Relaxed structures: CoPt2Ni2Si4

The outermost plane of Co on both faces of a (11-20) film of CoPt2Ni2Si4 was replaced by Mo, Ru or Ir. The film has 36 atoms in its cell. They relaxed, at the in-plane lattice that an earlier step gave it.

A (11-20) film of CoPt2Ni2Si4, about 8 Å thick, relaxed in PBEsol:
36
Lattice="9.4095 0 0 0 6.7327 0 0 0 18.8311" pbc="T T F"
Ni 5.942 0.94 6.288
Pt 8.715 1.125 6.502
Si 3.749 1.256 6.504
Si 2.447 3.421 6.526
Co 0.237 3.453 6.516
Ni 3.207 5.69 6.529
Pt 6.981 3.267 6.574
Si 5.686 5.388 6.647
Si 0.733 5.732 6.657
Si 5.643 2.113 8.242
Pt 7.057 6.696 8.314
Si 2.456 0.073 8.419
Si 0.7 2.281 8.368
Si 3.77 4.53 8.405
Pt 8.567 4.523 8.393
Ni 3.17 2.294 8.521
Co 0.266 0.061 8.551
Ni 5.95 4.386 8.615
Ni 5.95 1.02 10.216
Co 0.266 3.428 10.28
Ni 3.17 5.66 10.31
Si 3.77 1.163 10.426
Pt 8.567 1.157 10.438
Si 2.456 3.439 10.412
Pt 7.057 3.329 10.517
Si 0.7 5.647 10.463
Si 5.643 5.48 10.589
Si 5.686 2.021 12.184
Si 0.733 2.366 12.174
Co 0.237 0.087 12.316
Si 2.447 0.054 12.305
Ni 3.207 2.324 12.302
Pt 8.715 4.492 12.329
Si 3.749 4.622 12.327
Pt 6.981 6.633 12.257
Ni 5.942 4.306 12.543

A (11-20) film of CoPt2Ni2Si4, about 8 Å thick, relaxed in r2SCAN:
36
Lattice="9.4095 0 0 0 6.7327 0 0 0 18.8311" pbc="T T F"
Ni 5.902 0.918 6.246
Pt 8.747 1.114 6.458
Si 3.726 1.275 6.497
Si 2.452 3.426 6.526
Co 0.244 3.455 6.524
Ni 3.212 5.7 6.521
Pt 6.96 3.253 6.563
Si 0.763 5.745 6.639
Si 5.68 5.366 6.653
Si 5.629 2.096 8.21
Pt 7.046 6.704 8.277
Si 2.456 0.077 8.417
Si 0.727 2.29 8.375
Si 3.772 4.537 8.396
Pt 8.571 4.527 8.39
Co 0.263 0.071 8.536
Ni 3.176 2.298 8.526
Ni 5.95 4.376 8.629
Ni 5.95 1.009 10.202
Co 0.263 3.437 10.295
Ni 3.176 5.665 10.305
Si 3.772 1.17 10.435
Pt 8.571 1.161 10.442
Si 2.456 3.444 10.415
Si 0.727 5.657 10.456
Pt 7.046 3.338 10.554
Si 5.629 5.462 10.621
Si 5.68 2 12.178
Si 0.763 2.379 12.192
Co 0.244 0.089 12.307
Si 2.452 0.059 12.305
Ni 3.212 2.334 12.31
Si 3.726 4.642 12.334
Pt 6.96 6.619 12.268
Pt 8.747 4.48 12.373
Ni 5.902 4.284 12.585

A (11-20) film of CoPt2Ni2Si4, about 8 Å thick, with Mo for the outermost Co, relaxed in PBEsol:
36
Lattice="9.4095 0 0 0 6.7327 0 0 0 19.2534" pbc="T T F"
Ni 5.988 0.975 6.609
Mo 0.243 3.568 6.594
Si 3.769 0.84 6.728
Pt 8.594 1.246 6.723
Pt 6.903 3.407 6.693
Ni 2.857 5.373 6.741
Si 5.426 5.46 6.698
Si 0.624 6.073 6.724
Si 2.6 3.028 6.756
Si 5.833 2.29 8.529
Si 3.794 4.332 8.526
Pt 8.631 4.658 8.527
Si 0.86 2.349 8.642
Pt 7.103 0.121 8.711
Ni 5.946 4.627 8.702
Si 2.466 6.638 8.675
Co 0.281 0.188 8.789
Ni 3.358 2.055 8.771
Pt 7.103 3.487 10.542
Co 0.281 3.554 10.465
Ni 3.358 5.421 10.483
Ni 5.946 1.261 10.551
Si 2.466 3.272 10.579
Si 0.86 5.715 10.611
Si 3.794 0.965 10.728
Pt 8.631 1.292 10.726
Si 5.833 5.656 10.724
Ni 2.857 2.007 12.513
Si 0.624 2.707 12.529
Si 3.769 4.206 12.526
Pt 8.594 4.612 12.53
Si 2.6 6.395 12.498
Pt 6.903 0.041 12.56
Si 5.426 2.094 12.555
Ni 5.988 4.342 12.645
Mo 0.243 0.201 12.659

A (11-20) film of CoPt2Ni2Si4, about 8 Å thick, with Mo for the outermost Co, relaxed in r2SCAN:
36
Lattice="9.4095 0 0 0 6.7327 0 0 0 19.2534" pbc="T T F"
Ni 5.976 0.951 6.605
Mo 0.247 3.543 6.592
Si 3.765 0.849 6.728
Pt 8.592 1.215 6.675
Pt 6.874 3.394 6.668
Ni 2.867 5.371 6.727
Si 5.374 5.441 6.662
Si 0.63 6.058 6.719
Si 2.607 3.024 6.754
Si 5.848 2.31 8.534
Si 3.799 4.335 8.519
Pt 8.639 4.664 8.518
Pt 7.103 0.152 8.723
Si 0.89 2.359 8.656
Ni 5.945 4.653 8.677
Si 2.471 6.645 8.665
Co 0.286 0.201 8.777
Ni 3.364 2.063 8.779
Pt 7.103 3.519 10.53
Co 0.286 3.568 10.477
Ni 3.364 5.43 10.474
Ni 5.945 1.287 10.576
Si 2.471 3.279 10.589
Si 0.89 5.725 10.598
Si 3.799 0.968 10.735
Pt 8.639 1.298 10.735
Si 5.848 5.676 10.719
Ni 2.867 2.004 12.526
Si 0.63 2.692 12.535
Si 3.765 4.215 12.525
Si 2.607 6.39 12.499
Pt 6.874 0.028 12.585
Si 5.374 2.075 12.591
Ni 5.976 4.317 12.648
Pt 8.592 4.582 12.578
Mo 0.247 0.177 12.661

A (11-20) film of CoPt2Ni2Si4, about 8 Å thick, with Ru for the outermost Co, relaxed in PBEsol:
36
Lattice="9.4095 0 0 0 6.7327 0 0 0 19.2534" pbc="T T F"
Ni 5.896 0.872 6.476
Pt 8.643 0.96 6.592
Si 3.75 1.356 6.72
Ru 0.224 3.372 6.687
Si 2.528 3.53 6.714
Ni 3.308 5.787 6.728
Pt 6.922 3.201 6.777
Si 5.713 5.337 6.827
Si 0.793 5.739 6.814
Si 5.636 2.086 8.464
Pt 7.04 6.695 8.524
Si 2.44 0.129 8.606
Pt 8.528 4.512 8.636
Si 3.77 4.591 8.622
Co 0.237 0.06 8.708
Si 0.744 2.271 8.665
Ni 3.168 2.359 8.747
Ni 5.936 4.37 8.819
Ni 5.936 1.004 10.434
Co 0.237 3.426 10.546
Ni 3.168 5.726 10.506
Pt 8.528 1.146 10.617
Si 3.77 1.224 10.631
Si 2.44 3.496 10.647
Si 0.744 5.637 10.589
Pt 7.04 3.329 10.73
Si 5.636 5.452 10.79
Si 5.713 1.971 12.427
Si 0.793 2.373 12.44
Si 2.528 0.164 12.539
Ni 3.308 2.421 12.526
Si 3.75 4.722 12.533
Pt 6.922 6.568 12.477
Ru 0.224 0.006 12.567
Pt 8.643 4.326 12.661
Ni 5.896 4.238 12.778

A (11-20) film of CoPt2Ni2Si4, about 8 Å thick, with Ru for the outermost Co, relaxed in r2SCAN:
36
Lattice="9.4095 0 0 0 6.7327 0 0 0 19.2534" pbc="T T F"
Ni 5.87 0.861 6.428
Pt 8.666 0.932 6.527
Si 3.737 1.357 6.714
Ru 0.218 3.377 6.707
Si 2.522 3.513 6.719
Ni 3.291 5.784 6.717
Pt 6.896 3.2 6.756
Si 5.698 5.332 6.835
Si 0.82 5.752 6.792
Si 5.635 2.072 8.433
Pt 7.032 6.713 8.483
Si 2.443 0.128 8.606
Si 3.772 4.587 8.603
Co 0.239 0.082 8.685
Si 0.782 2.294 8.685
Pt 8.53 4.529 8.65
Ni 3.189 2.351 8.756
Ni 5.936 4.364 8.83
Ni 5.936 0.998 10.423
Ni 3.189 5.718 10.497
Si 3.772 1.221 10.65
Pt 8.53 1.163 10.603
Co 0.239 3.448 10.568
Si 2.443 3.494 10.647
Si 0.782 5.66 10.568
Pt 7.032 3.347 10.771
Si 5.635 5.439 10.82
Si 5.698 1.965 12.418
Ru 0.218 0.011 12.547
Si 2.522 0.147 12.535
Si 0.82 2.385 12.461
Ni 3.291 2.417 12.536
Si 3.737 4.723 12.539
Pt 6.896 6.566 12.498
Pt 8.666 4.298 12.726
Ni 5.87 4.228 12.826

A (11-20) film of CoPt2Ni2Si4, about 8 Å thick, with Ir for the outermost Co, relaxed in PBEsol:
36
Lattice="9.4095 0 0 0 6.7327 0 0 0 19.2534" pbc="T T F"
Ni 5.898 0.891 6.451
Pt 8.65 0.954 6.544
Si 3.748 1.344 6.715
Ir 0.258 3.36 6.741
Si 2.555 3.525 6.654
Ni 3.311 5.768 6.715
Pt 6.945 3.214 6.801
Si 5.717 5.346 6.835
Si 0.815 5.727 6.772
Si 5.608 2.104 8.444
Pt 7.034 6.722 8.488
Co 0.237 0.046 8.649
Si 2.44 0.121 8.598
Si 3.759 4.583 8.63
Si 0.725 2.251 8.734
Ni 3.146 2.357 8.734
Pt 8.5 4.526 8.714
Ni 5.93 4.39 8.838
Ni 5.93 1.024 10.415
Pt 8.5 1.16 10.54
Si 0.725 5.617 10.519
Ni 3.146 5.723 10.519
Si 3.759 1.217 10.624
Co 0.237 3.412 10.604
Si 2.44 3.487 10.656
Pt 7.034 3.355 10.765
Si 5.608 5.47 10.809
Si 5.717 1.98 12.418
Si 0.815 2.361 12.481
Ni 3.311 2.402 12.538
Si 3.748 4.71 12.538
Pt 6.945 6.58 12.452
Ir 0.258 6.726 12.512
Si 2.555 0.158 12.599
Pt 8.65 4.32 12.709
Ni 5.898 4.258 12.803

A (11-20) film of CoPt2Ni2Si4, about 8 Å thick, with Ir for the outermost Co, relaxed in r2SCAN:
36
Lattice="9.4095 0 0 0 6.7327 0 0 0 19.2534" pbc="T T F"
Ni 5.873 0.884 6.406
Pt 8.677 0.93 6.483
Si 3.735 1.343 6.711
Si 2.549 3.507 6.655
Ni 3.293 5.761 6.701
Pt 6.922 3.219 6.779
Ir 0.255 3.359 6.758
Si 5.7 5.345 6.841
Si 0.84 5.734 6.753
Si 5.609 2.096 8.412
Pt 7.028 0.013 8.453
Co 0.24 0.059 8.631
Si 2.443 0.117 8.596
Si 3.759 4.58 8.61
Si 0.755 2.264 8.75
Ni 3.166 2.349 8.744
Pt 8.501 4.541 8.725
Ni 5.93 4.394 8.848
Ni 5.93 1.027 10.406
Pt 8.501 1.174 10.529
Si 0.755 5.631 10.504
Ni 3.166 5.715 10.509
Si 3.759 1.213 10.644
Co 0.24 3.425 10.622
Si 2.443 3.484 10.658
Pt 7.028 3.379 10.8
Si 5.609 5.463 10.841
Si 5.7 1.979 12.413
Si 0.84 2.367 12.5
Si 3.735 4.709 12.542
Pt 6.922 6.585 12.475
Ir 0.255 6.725 12.495
Si 2.549 0.141 12.599
Ni 3.293 2.395 12.552
Ni 5.873 4.25 12.847
Pt 8.677 4.297 12.77
